Relaxed structures: Al2Cu

In Al2Cu, one Al atom in 16 was replaced by Zn, Ga or Cd. All runs used one cell of 24 atoms, in which the atoms and the lattice relaxed.

Zn substituting for Al in Al2Cu (I4/mcm), 1 in 16, relaxed in PBE (GPAW):
{"group": "Imm2", "cell": {"a": 8.596, "b": 9.74, "c": 8.584}, "sites": [["Al", "2a", 0, 0, 0.842], ["Al", "2b", 0, 0.5, 0.16], ["Al", "2b", 0, 0.5, 0.8434], ["Al", "4c", 0.1581, 0.5, 0.5001], ["Al", "4c", 0.1588, 0, 0.4993], ["Al", "4d", 0, 0.2479, 0.3405], ["Al", "4d", 0, 0.2497, 0.6571], ["Al", "8e", 0.1579, 0.2491, 0.0005], ["Cu", "8e", 0.2476, 0.375, 0.7504], ["Cu", "8e", 0.2499, 0.3749, 0.25], ["Zn", "2a", 0, 0, 0.157]]}

Ga substituting for Al in Al2Cu (I4/mcm), 1 in 16, relaxed in PBE (GPAW):
{"group": "Imm2", "cell": {"a": 8.587, "b": 9.793, "c": 8.58}, "sites": [["Al", "2a", 0, 0, 0.8398], ["Al", "2b", 0, 0.5, 0.1595], ["Al", "2b", 0, 0.5, 0.8418], ["Al", "4c", 0.1578, 0.5, 0.4998], ["Al", "4c", 0.1589, 0, 0.5007], ["Al", "4d", 0, 0.2497, 0.3419], ["Al", "4d", 0, 0.2498, 0.6596], ["Al", "8e", 0.1595, 0.2519, 0.9997], ["Cu", "8e", 0.2493, 0.375, 0.7498], ["Cu", "8e", 0.2499, 0.3749, 0.251], ["Ga", "2a", 0, 0, 0.1524]]}

Cd substituting for Al in Al2Cu (I4/mcm), 1 in 16, relaxed in PBE (GPAW):
{"group": "Imm2", "cell": {"a": 8.665, "b": 9.806, "c": 8.612}, "sites": [["Al", "2a", 0, 0, 0.8187], ["Al", "2b", 0, 0.5, 0.1627], ["Al", "2b", 0, 0.5, 0.8469], ["Al", "4c", 0.1572, 0.5, 0.5005], ["Al", "4c", 0.1592, 0, 0.5], ["Al", "4d", 0, 0.251, 0.6573], ["Al", "4d", 0, 0.2519, 0.3435], ["Al", "8e", 0.159, 0.2509, 0.0016], ["Cd", "2a", 0, 0, 0.1467], ["Cu", "8e", 0.2426, 0.374, 0.7533], ["Cu", "8e", 0.2491, 0.3747, 0.2507]]}
